Relaxed structures: MgTiO3

In MgTiO3, one Ti atom in 8 was replaced by Zn, As or Ir. All runs used one cell of 40 atoms, in which the atoms and the lattice relaxed.

Zn substituting for Ti in MgTiO3 (R-3), 1 in 8, spin-polarized, relaxed in r2SCAN (VASP):
{"group": "R3", "cell": {"a": 10.112, "c": 13.893}, "sites": [["Mg", "3a", 0, 0, 0.1474], ["Mg", "3a", 0, 0, 0.8551], ["Mg", "9b", 0.1657, 0.8316, 0.4792], ["Mg", "9b", 0.1672, 0.3358, 0.1885], ["O", "9b", 0.008, 0.6851, 0.0803], ["O", "9b", 0.0096, 0.1571, 0.747], ["O", "9b", 0.0103, 0.1873, 0.0805], ["O", "9b", 0.0199, 0.3442, 0.5865], ["O", "9b", 0.02, 0.8439, 0.5867], ["O", "9b", 0.1576, 0.6761, 0.5875], ["O", "9b", 0.1598, 0.1507, 0.2507], ["O", "9b", 0.1688, 0.4825, 0.0806], ["Ti", "3a", 0, 0, 0.6447], ["Ti", "9b", 0.0003, 0.4996, 0.3554], ["Ti", "9b", 0.167, 0.832, 0.978], ["Zn", "3a", 0, 0, 0.35]]}

Zn substituting for Ti in MgTiO3 (R-3), 1 in 8, spin-polarized, relaxed in PBEsol (VASP):
{"group": "R3", "cell": {"a": 10.111, "c": 13.871}, "sites": [["Mg", "3a", 0, 0, 0.1469], ["Mg", "3a", 0, 0, 0.8559], ["Mg", "9b", 0.1662, 0.8325, 0.4783], ["Mg", "9b", 0.1674, 0.3364, 0.1888], ["O", "9b", 0.0077, 0.6857, 0.0807], ["O", "9b", 0.0097, 0.1873, 0.08], ["O", "9b", 0.0107, 0.1572, 0.7468], ["O", "9b", 0.0207, 0.8447, 0.587], ["O", "9b", 0.0208, 0.3449, 0.5862], ["O", "9b", 0.1567, 0.6759, 0.588], ["O", "9b", 0.1602, 0.1504, 0.2506], ["O", "9b", 0.169, 0.4814, 0.0801], ["Ti", "3a", 0, 0, 0.6451], ["Ti", "9b", 0.0006, 0.5006, 0.3554], ["Ti", "9b", 0.1664, 0.3349, 0.9783], ["Zn", "3a", 0, 0, 0.3511]]}

As substituting for Ti in MgTiO3 (R-3), 1 in 8, spin-polarized, relaxed in r2SCAN (VASP):
{"group": "R3", "cell": {"a": 10.119, "c": 13.878}, "sites": [["As", "3a", 0, 0, 0.3585], ["Mg", "3a", 0, 0, 0.1479], ["Mg", "3a", 0, 0, 0.8541], ["Mg", "9b", 0.1659, 0.8317, 0.4792], ["Mg", "9b", 0.1673, 0.335, 0.188], ["O", "9b", 0.0095, 0.657, 0.746], ["O", "9b", 0.0096, 0.1574, 0.747], ["O", "9b", 0.0099, 0.1875, 0.0809], ["O", "9b", 0.0191, 0.3427, 0.5867], ["O", "9b", 0.0193, 0.8437, 0.5866], ["O", "9b", 0.1592, 0.6776, 0.5865], ["O", "9b", 0.163, 0.152, 0.2507], ["O", "9b", 0.1715, 0.0168, 0.4139], ["Ti", "3a", 0, 0, 0.6445], ["Ti", "9b", 0.0018, 0.5022, 0.6436], ["Ti", "9b", 0.1656, 0.3334, 0.6891]]}

As substituting for Ti in MgTiO3 (R-3), 1 in 8, spin-polarized, relaxed in PBEsol (VASP):
{"group": "R3", "cell": {"a": 10.118, "c": 13.84}, "sites": [["As", "3a", 0, 0, 0.3533], ["Mg", "3a", 0, 0, 0.1446], ["Mg", "3a", 0, 0, 0.8552], ["Mg", "9b", 0.1664, 0.8324, 0.4783], ["Mg", "9b", 0.1673, 0.3347, 0.1888], ["O", "9b", 0.009, 0.1871, 0.0804], ["O", "9b", 0.0093, 0.6868, 0.0805], ["O", "9b", 0.0107, 0.1574, 0.7467], ["O", "9b", 0.0197, 0.844, 0.5869], ["O", "9b", 0.0201, 0.3435, 0.5861], ["O", "9b", 0.1574, 0.6769, 0.5871], ["O", "9b", 0.1588, 0.1484, 0.2532], ["O", "9b", 0.1752, 0.0182, 0.4125], ["Ti", "3a", 0, 0, 0.6447], ["Ti", "9b", 0.0005, 0.501, 0.3556], ["Ti", "9b", 0.0021, 0.4996, 0.6447]]}

Ir substituting for Ti in MgTiO3 (R-3), 1 in 8, spin-polarized, relaxed in r2SCAN (VASP):
{"group": "R3", "cell": {"a": 10.119, "c": 13.91}, "sites": [["Ir", "3a", 0, 0, 0.3451], ["Mg", "3a", 0, 0, 0.1409], ["Mg", "3a", 0, 0, 0.856], ["Mg", "9b", 0.1665, 0.8308, 0.4793], ["Mg", "9b", 0.167, 0.3384, 0.1873], ["O", "9b", 0.0083, 0.1853, 0.0796], ["O", "9b", 0.0095, 0.6565, 0.7477], ["O", "9b", 0.0114, 0.1575, 0.7474], ["O", "9b", 0.0198, 0.8438, 0.5873], ["O", "9b", 0.0203, 0.3445, 0.5864], ["O", "9b", 0.1553, 0.6738, 0.588], ["O", "9b", 0.1578, 0.1542, 0.2512], ["O", "9b", 0.1677, 0.4858, 0.0812], ["Ti", "3a", 0, 0, 0.6455], ["Ti", "9b", 0.0006, 0.5023, 0.3556], ["Ti", "9b", 0.1649, 0.3347, 0.98]]}

Ir substituting for Ti in MgTiO3 (R-3), 1 in 8, spin-polarized, relaxed in PBEsol (VASP):
{"group": "R3", "cell": {"a": 10.101, "c": 13.917}, "sites": [["Ir", "3a", 0, 0, 0.3432], ["Mg", "3a", 0, 0, 0.1406], ["Mg", "3a", 0, 0, 0.8568], ["Mg", "9b", 0.1667, 0.8309, 0.4791], ["Mg", "9b", 0.1676, 0.3395, 0.1874], ["O", "9b", 0.0084, 0.1865, 0.0796], ["O", "9b", 0.0098, 0.6566, 0.7477], ["O", "9b", 0.0122, 0.1578, 0.7474], ["O", "9b", 0.0207, 0.3451, 0.5864], ["O", "9b", 0.0208, 0.8448, 0.5876], ["O", "9b", 0.1546, 0.6735, 0.5886], ["O", "9b", 0.1579, 0.1547, 0.251], ["O", "9b", 0.1695, 0.4868, 0.0808], ["Ti", "3a", 0, 0, 0.6458], ["Ti", "9b", 0.0003, 0.5024, 0.3558], ["Ti", "9b", 0.1652, 0.3359, 0.9799]]}
